Relaxed structures: Pt5Se6Te4

Hydrostatic pressure was applied to Pt5Se6Te4. The atoms and the lattice relaxed at each pressure.

Pt5Se6Te4 (P3m1), relaxed in BEEF-vdW (VASP):
{"group": "P3m1", "cell": {"a": 3.938, "c": 26.592}, "sites": [["Pt", "1a", 0, 0, 0.1985], ["Pt", "1a", 0, 0, 0.3999], ["Pt", "1a", 0, 0, 0.601], ["Pt", "1a", 0, 0, 0.8027], ["Pt", "1a", 0, 0, 0.9949], ["Se", "1b", "1/3", "2/3", 0.648], ["Se", "1b", "1/3", "2/3", 0.8512], ["Se", "1c", "2/3", "1/3", 0.1498], ["Se", "1c", "2/3", "1/3", 0.3511], ["Se", "1c", "2/3", "1/3", 0.5538], ["Se", "1c", "2/3", "1/3", 0.9463], ["Te", "1b", "1/3", "2/3", 0.0478], ["Te", "1b", "1/3", "2/3", 0.2518], ["Te", "1b", "1/3", "2/3", 0.4534], ["Te", "1c", "2/3", "1/3", 0.7497]]}

Pt5Se6Te4 (P3m1), at 0.5 GPa, relaxed in r2SCAN+D3(BJ) (our DFT code):
{"group": "P3m1", "cell": {"a": 3.873, "c": 25.209}, "sites": [["Pt", "1a", 0, 0, 0.1979], ["Pt", "1a", 0, 0, 0.3999], ["Pt", "1a", 0, 0, 0.6013], ["Pt", "1a", 0, 0, 0.8027], ["Pt", "1a", 0, 0, 0.9949], ["Se", "1b", "1/3", "2/3", 0.6499], ["Se", "1b", "1/3", "2/3", 0.8529], ["Se", "1c", "2/3", "1/3", 0.1476], ["Se", "1c", "2/3", "1/3", 0.3494], ["Se", "1c", "2/3", "1/3", 0.5524], ["Se", "1c", "2/3", "1/3", 0.9446], ["Te", "1b", "1/3", "2/3", 0.0498], ["Te", "1b", "1/3", "2/3", 0.2534], ["Te", "1b", "1/3", "2/3", 0.4556], ["Te", "1c", "2/3", "1/3", 0.7477]]}

Pt5Se6Te4 (P3m1), at 0.5 GPa, relaxed in rVV10 (our DFT code):
{"group": "P3m1", "cell": {"a": 3.958, "c": 25.69}, "sites": [["Pt", "1a", 0, 0, 0.1976], ["Pt", "1a", 0, 0, 0.3999], ["Pt", "1a", 0, 0, 0.6015], ["Pt", "1a", 0, 0, 0.8031], ["Pt", "1a", 0, 0, 0.9946], ["Se", "1b", "1/3", "2/3", 0.6504], ["Se", "1b", "1/3", "2/3", 0.8535], ["Se", "1c", "2/3", "1/3", 0.1471], ["Se", "1c", "2/3", "1/3", 0.3493], ["Se", "1c", "2/3", "1/3", 0.5524], ["Se", "1c", "2/3", "1/3", 0.9441], ["Te", "1b", "1/3", "2/3", 0.0497], ["Te", "1b", "1/3", "2/3", 0.2532], ["Te", "1b", "1/3", "2/3", 0.4558], ["Te", "1c", "2/3", "1/3", 0.7478]]}

Pt5Se6Te4 (P3m1), at 0.5 GPa, relaxed in BEEF-vdW (VASP):
{"group": "P3m1", "cell": {"a": 3.937, "c": 26.213}, "sites": [["Pt", "1a", 0, 0, 0.1983], ["Pt", "1a", 0, 0, 0.3999], ["Pt", "1a", 0, 0, 0.6011], ["Pt", "1a", 0, 0, 0.8026], ["Pt", "1a", 0, 0, 0.995], ["Se", "1b", "1/3", "2/3", 0.6486], ["Se", "1b", "1/3", "2/3", 0.8517], ["Se", "1c", "2/3", "1/3", 0.1491], ["Se", "1c", "2/3", "1/3", 0.3506], ["Se", "1c", "2/3", "1/3", 0.5533], ["Se", "1c", "2/3", "1/3", 0.9459], ["Te", "1b", "1/3", "2/3", 0.0485], ["Te", "1b", "1/3", "2/3", 0.2523], ["Te", "1b", "1/3", "2/3", 0.4542], ["Te", "1c", "2/3", "1/3", 0.7489]]}

Pt5Se6Te4 (P3m1), at 0.5 GPa, relaxed in HSE06+D3(BJ) (our DFT code):
{"group": "P3m1", "cell": {"a": 3.84, "c": 23.968}, "sites": [["Pt", "1a", 0, 0, 0.197], ["Pt", "1a", 0, 0, 0.3995], ["Pt", "1a", 0, 0, 0.6016], ["Pt", "1a", 0, 0, 0.8031], ["Pt", "1a", 0, 0, 0.9947], ["Se", "1b", "1/3", "2/3", 0.6519], ["Se", "1b", "1/3", "2/3", 0.8549], ["Se", "1c", "2/3", "1/3", 0.1454], ["Se", "1c", "2/3", "1/3", 0.3478], ["Se", "1c", "2/3", "1/3", 0.5513], ["Se", "1c", "2/3", "1/3", 0.9429], ["Te", "1b", "1/3", "2/3", 0.0517], ["Te", "1b", "1/3", "2/3", 0.2547], ["Te", "1b", "1/3", "2/3", 0.4574], ["Te", "1c", "2/3", "1/3", 0.7461]]}

Pt5Se6Te4 (P3m1), at 1 GPa, relaxed in r2SCAN+D3(BJ) (our DFT code):
{"group": "P3m1", "cell": {"a": 3.87, "c": 25.022}, "sites": [["Pt", "1a", 0, 0, 0.1978], ["Pt", "1a", 0, 0, 0.3999], ["Pt", "1a", 0, 0, 0.6013], ["Pt", "1a", 0, 0, 0.8027], ["Pt", "1a", 0, 0, 0.9949], ["Se", "1b", "1/3", "2/3", 0.6503], ["Se", "1b", "1/3", "2/3", 0.8532], ["Se", "1c", "2/3", "1/3", 0.1472], ["Se", "1c", "2/3", "1/3", 0.3491], ["Se", "1c", "2/3", "1/3", 0.5521], ["Se", "1c", "2/3", "1/3", 0.9443], ["Te", "1b", "1/3", "2/3", 0.0501], ["Te", "1b", "1/3", "2/3", 0.2537], ["Te", "1b", "1/3", "2/3", 0.456], ["Te", "1c", "2/3", "1/3", 0.7473]]}

Pt5Se6Te4 (P3m1), at 1 GPa, relaxed in rVV10 (our DFT code):
{"group": "P3m1", "cell": {"a": 3.954, "c": 25.531}, "sites": [["Pt", "1a", 0, 0, 0.1975], ["Pt", "1a", 0, 0, 0.3999], ["Pt", "1a", 0, 0, 0.6016], ["Pt", "1a", 0, 0, 0.8031], ["Pt", "1a", 0, 0, 0.9946], ["Se", "1b", "1/3", "2/3", 0.6507], ["Se", "1b", "1/3", "2/3", 0.8538], ["Se", "1c", "2/3", "1/3", 0.1467], ["Se", "1c", "2/3", "1/3", 0.349], ["Se", "1c", "2/3", "1/3", 0.5522], ["Se", "1c", "2/3", "1/3", 0.9439], ["Te", "1b", "1/3", "2/3", 0.05], ["Te", "1b", "1/3", "2/3", 0.2535], ["Te", "1b", "1/3", "2/3", 0.4561], ["Te", "1c", "2/3", "1/3", 0.7475]]}

Pt5Se6Te4 (P3m1), at 1 GPa, relaxed in BEEF-vdW (VASP):
{"group": "P3m1", "cell": {"a": 3.933, "c": 25.937}, "sites": [["Pt", "1a", 0, 0, 0.1981], ["Pt", "1a", 0, 0, 0.4], ["Pt", "1a", 0, 0, 0.6012], ["Pt", "1a", 0, 0, 0.8026], ["Pt", "1a", 0, 0, 0.995], ["Se", "1b", "1/3", "2/3", 0.6492], ["Se", "1b", "1/3", "2/3", 0.8521], ["Se", "1c", "2/3", "1/3", 0.1485], ["Se", "1c", "2/3", "1/3", 0.3502], ["Se", "1c", "2/3", "1/3", 0.5529], ["Se", "1c", "2/3", "1/3", 0.9454], ["Te", "1b", "1/3", "2/3", 0.049], ["Te", "1b", "1/3", "2/3", 0.2527], ["Te", "1b", "1/3", "2/3", 0.4547], ["Te", "1c", "2/3", "1/3", 0.7484]]}

Pt5Se6Te4 (P3m1), at 1 GPa, relaxed in HSE06+D3(BJ) (our DFT code):
{"group": "P3m1", "cell": {"a": 3.837, "c": 23.862}, "sites": [["Pt", "1a", 0, 0, 0.197], ["Pt", "1a", 0, 0, 0.3995], ["Pt", "1a", 0, 0, 0.6017], ["Pt", "1a", 0, 0, 0.8032], ["Pt", "1a", 0, 0, 0.9946], ["Se", "1b", "1/3", "2/3", 0.6521], ["Se", "1b", "1/3", "2/3", 0.8551], ["Se", "1c", "2/3", "1/3", 0.1452], ["Se", "1c", "2/3", "1/3", 0.3476], ["Se", "1c", "2/3", "1/3", 0.5512], ["Se", "1c", "2/3", "1/3", 0.9427], ["Te", "1b", "1/3", "2/3", 0.0518], ["Te", "1b", "1/3", "2/3", 0.2549], ["Te", "1b", "1/3", "2/3", 0.4576], ["Te", "1c", "2/3", "1/3", 0.7459]]}

Pt5Se6Te4 (P3m1), at 1.5 GPa, relaxed in r2SCAN+D3(BJ) (our DFT code):
{"group": "P3m1", "cell": {"a": 3.867, "c": 24.862}, "sites": [["Pt", "1a", 0, 0, 0.1977], ["Pt", "1a", 0, 0, 0.3999], ["Pt", "1a", 0, 0, 0.6014], ["Pt", "1a", 0, 0, 0.8027], ["Pt", "1a", 0, 0, 0.9949], ["Se", "1b", "1/3", "2/3", 0.6506], ["Se", "1b", "1/3", "2/3", 0.8535], ["Se", "1c", "2/3", "1/3", 0.1468], ["Se", "1c", "2/3", "1/3", 0.3489], ["Se", "1c", "2/3", "1/3", 0.5519], ["Se", "1c", "2/3", "1/3", 0.944], ["Te", "1b", "1/3", "2/3", 0.0504], ["Te", "1b", "1/3", "2/3", 0.2539], ["Te", "1b", "1/3", "2/3", 0.4563], ["Te", "1c", "2/3", "1/3", 0.747]]}

Pt5Se6Te4 (P3m1), at 1.5 GPa, relaxed in rVV10 (our DFT code):
{"group": "P3m1", "cell": {"a": 3.95, "c": 25.383}, "sites": [["Pt", "1a", 0, 0, 0.1975], ["Pt", "1a", 0, 0, 0.3999], ["Pt", "1a", 0, 0, 0.6016], ["Pt", "1a", 0, 0, 0.8031], ["Pt", "1a", 0, 0, 0.9946], ["Se", "1b", "1/3", "2/3", 0.6509], ["Se", "1b", "1/3", "2/3", 0.854], ["Se", "1c", "2/3", "1/3", 0.1465], ["Se", "1c", "2/3", "1/3", 0.3488], ["Se", "1c", "2/3", "1/3", 0.552], ["Se", "1c", "2/3", "1/3", 0.9436], ["Te", "1b", "1/3", "2/3", 0.0502], ["Te", "1b", "1/3", "2/3", 0.2537], ["Te", "1b", "1/3", "2/3", 0.4564], ["Te", "1c", "2/3", "1/3", 0.7473]]}

Pt5Se6Te4 (P3m1), at 1.5 GPa, relaxed in BEEF-vdW (VASP):
{"group": "P3m1", "cell": {"a": 3.93, "c": 25.689}, "sites": [["Pt", "1a", 0, 0, 0.1979], ["Pt", "1a", 0, 0, 0.3999], ["Pt", "1a", 0, 0, 0.6012], ["Pt", "1a", 0, 0, 0.8027], ["Pt", "1a", 0, 0, 0.995], ["Se", "1b", "1/3", "2/3", 0.6496], ["Se", "1b", "1/3", "2/3", 0.8526], ["Se", "1c", "2/3", "1/3", 0.1479], ["Se", "1c", "2/3", "1/3", 0.3497], ["Se", "1c", "2/3", "1/3", 0.5525], ["Se", "1c", "2/3", "1/3", 0.9451], ["Te", "1b", "1/3", "2/3", 0.0495], ["Te", "1b", "1/3", "2/3", 0.253], ["Te", "1b", "1/3", "2/3", 0.4552], ["Te", "1c", "2/3", "1/3", 0.7481]]}

Pt5Se6Te4 (P3m1), at 1.5 GPa, relaxed in HSE06+D3(BJ) (our DFT code):
{"group": "P3m1", "cell": {"a": 3.834, "c": 23.766}, "sites": [["Pt", "1a", 0, 0, 0.1969], ["Pt", "1a", 0, 0, 0.3995], ["Pt", "1a", 0, 0, 0.6017], ["Pt", "1a", 0, 0, 0.8032], ["Pt", "1a", 0, 0, 0.9946], ["Se", "1b", "1/3", "2/3", 0.6523], ["Se", "1b", "1/3", "2/3", 0.8553], ["Se", "1c", "2/3", "1/3", 0.1449], ["Se", "1c", "2/3", "1/3", 0.3475], ["Se", "1c", "2/3", "1/3", 0.551], ["Se", "1c", "2/3", "1/3", 0.9425], ["Te", "1b", "1/3", "2/3", 0.052], ["Te", "1b", "1/3", "2/3", 0.255], ["Te", "1b", "1/3", "2/3", 0.4578], ["Te", "1c", "2/3", "1/3", 0.7458]]}

Pt5Se6Te4 (P3m1), at 2 GPa, relaxed in r2SCAN+D3(BJ) (our DFT code):
{"group": "P3m1", "cell": {"a": 3.864, "c": 24.722}, "sites": [["Pt", "1a", 0, 0, 0.1976], ["Pt", "1a", 0, 0, 0.4], ["Pt", "1a", 0, 0, 0.6015], ["Pt", "1a", 0, 0, 0.8027], ["Pt", "1a", 0, 0, 0.9948], ["Se", "1b", "1/3", "2/3", 0.6509], ["Se", "1b", "1/3", "2/3", 0.8538], ["Se", "1c", "2/3", "1/3", 0.1465], ["Se", "1c", "2/3", "1/3", 0.3487], ["Se", "1c", "2/3", "1/3", 0.5517], ["Se", "1c", "2/3", "1/3", 0.9437], ["Te", "1b", "1/3", "2/3", 0.0506], ["Te", "1b", "1/3", "2/3", 0.2541], ["Te", "1b", "1/3", "2/3", 0.4567], ["Te", "1c", "2/3", "1/3", 0.7467]]}

Pt5Se6Te4 (P3m1), at 2 GPa, relaxed in rVV10 (our DFT code):
{"group": "P3m1", "cell": {"a": 3.945, "c": 25.25}, "sites": [["Pt", "1a", 0, 0, 0.1974], ["Pt", "1a", 0, 0, 0.4], ["Pt", "1a", 0, 0, 0.6016], ["Pt", "1a", 0, 0, 0.8031], ["Pt", "1a", 0, 0, 0.9945], ["Se", "1b", "1/3", "2/3", 0.6512], ["Se", "1b", "1/3", "2/3", 0.8542], ["Se", "1c", "2/3", "1/3", 0.1462], ["Se", "1c", "2/3", "1/3", 0.3486], ["Se", "1c", "2/3", "1/3", 0.5518], ["Se", "1c", "2/3", "1/3", 0.9433], ["Te", "1b", "1/3", "2/3", 0.0504], ["Te", "1b", "1/3", "2/3", 0.254], ["Te", "1b", "1/3", "2/3", 0.4567], ["Te", "1c", "2/3", "1/3", 0.747]]}

Pt5Se6Te4 (P3m1), at 2 GPa, relaxed in BEEF-vdW (VASP):
{"group": "P3m1", "cell": {"a": 3.927, "c": 25.488}, "sites": [["Pt", "1a", 0, 0, 0.198], ["Pt", "1a", 0, 0, 0.4002], ["Pt", "1a", 0, 0, 0.6012], ["Pt", "1a", 0, 0, 0.8026], ["Pt", "1a", 0, 0, 0.9948], ["Se", "1b", "1/3", "2/3", 0.6499], ["Se", "1b", "1/3", "2/3", 0.8528], ["Se", "1c", "2/3", "1/3", 0.1477], ["Se", "1c", "2/3", "1/3", 0.3497], ["Se", "1c", "2/3", "1/3", 0.5521], ["Se", "1c", "2/3", "1/3", 0.9445], ["Te", "1b", "1/3", "2/3", 0.0496], ["Te", "1b", "1/3", "2/3", 0.2535], ["Te", "1b", "1/3", "2/3", 0.4559], ["Te", "1c", "2/3", "1/3", 0.7475]]}

Pt5Se6Te4 (P3m1), at 2 GPa, relaxed in HSE06+D3(BJ) (our DFT code):
{"group": "P3m1", "cell": {"a": 3.831, "c": 23.678}, "sites": [["Pt", "1a", 0, 0, 0.1968], ["Pt", "1a", 0, 0, 0.3995], ["Pt", "1a", 0, 0, 0.6018], ["Pt", "1a", 0, 0, 0.8033], ["Pt", "1a", 0, 0, 0.9945], ["Se", "1b", "1/3", "2/3", 0.6525], ["Se", "1b", "1/3", "2/3", 0.8555], ["Se", "1c", "2/3", "1/3", 0.1447], ["Se", "1c", "2/3", "1/3", 0.3473], ["Se", "1c", "2/3", "1/3", 0.551], ["Se", "1c", "2/3", "1/3", 0.9423], ["Te", "1b", "1/3", "2/3", 0.0521], ["Te", "1b", "1/3", "2/3", 0.2551], ["Te", "1b", "1/3", "2/3", 0.4579], ["Te", "1c", "2/3", "1/3", 0.7457]]}
